Relaxed structures: Sr2TiSnO6

In Sr2TiSnO6, every Sn atom was replaced by Zr, Nb or Hf. Each began in the structure of Sr2TiSnO6, and the atoms and the lattice relaxed within its symmetry.

Sr2TiHfO6 (P4/mmm), unstable to distortion according to a learned potential, relaxed in PBEsol (GPAW):
{"group": "P4/mmm", "cell": {"a": 4.028, "c": 7.98}, "sites": [["Hf", "1d", 0.5, 0.5, 0.5], ["O", "2e", 0, 0.5, 0.5], ["O", "2f", 0, 0.5, 0], ["O", "2h", 0.5, 0.5, 0.2396], ["Sr", "2g", 0, 0, 0.2373], ["Ti", "1c", 0.5, 0.5, 0]]}
